ScNi2F8 (I-42m)

The starting structure is that of TbCd2F8 (I-4), with Cd replaced by Ni, and Tb replaced by Sc.

VASP relaxed the atoms and the lattice in PBE+U, with PBE PAW potentials (F, Sc_sv, Ni_pv), a 520 eV cutoff, Gaussian smearing of 0.05 eV, U = 6.2 eV on Ni d and 7×7×7 k-points along the computed cell's own vectors. r2SCAN was run once at that geometry, with no U, from the same starting spins. The spins are collinear and spin–orbit coupling is left out, so no moment has an orbital part. An atom's moment is the part within a sphere round it, so the atoms' moments needn't add up to the cell's. In a test, such moments on V to Ni lay typically 0.2 to 0.4 μB from measured ordered moments. In a test, a search of spin orders like the one below ended with antiparallel spins for three in four known antiferromagnets, and with parallel ones for seven in eight ferromagnets.

Computing times, on virtual CPUs of a shared server
Method | k-points | Work | Runs | Total CPU time
PBE+U (VASP) | 7×7×7 | 1 cell of 11 atoms, relaxed | 20 | 16 h
r2SCAN (VASP) | 7×7×7 | 1 cell of 11 atoms, fixed geometry | 1 | 52 min
A total includes any relaxation, mostly from another method's geometry, and further runs for band edges, spin states, other properties or references, whose cells and meshes can differ.

In a metal, r2SCAN tends to overstate moments. The PBE+U formation energy is against the pure elements, each relaxed by the same method but with no U on Ni. It includes the fitted corrections of Wang et al. (2021) that the Materials Project uses: −0.462 eV for each F and −2.541 eV for each Ni. In a test on known compounds, such values lay typically 0.05 eV per atom from measured enthalpies, and over 0.18 in one case of ten. It doesn't show whether the crystal is stable against other compounds.

The crystal is tetragonal, I-42m (No. 121), with a = 4.766 Å, c = 10.911 Å. These and the sites are of the conventional cell, and the computed one has 11 atoms.

Element | Site | Position | Spin moment in PBE+U (μB) | Spin moment in r2SCAN (μB)
F | 8i | 0.2819, 0.2819, 0.4326 | 0.15 | 0.09
F | 8i | 0.3061, 0.3061, 0.1748 | 0.10 | 0.13
Sc | 2b | 0, 0, 1/2 | 0.02 | 0.03
Ni | 4e | 0, 0, 0.1849 | 1.95 | 2.02

Net spin moment of the 11-atom cell: PBE+U gives 5.00 μB, r2SCAN gives 5.00 μB
Formation energy: PBE+U gives −2.793 eV/atom
Volume: PBE+U gives 11.26 Å³ per atom

In PBE+U the state given has parallel spins, and no gap or one of under 0.1 eV. Its spins started with sizes of 1 μB on Ni. The crystal was first relaxed from a start with parallel spins, and two other patterns of signs were then tried at that geometry. The first state is the one given. The nearest other had antiparallel spins that cancel, and lay 31 meV per atom of Ni above it. An order that wasn't tried may lie lower. The relaxation kept the symmetry of the atoms and their starting spins. Any distortions of under 0.02 Å were then averaged out. The crystal started in the space group I-4 and ended in I-42m.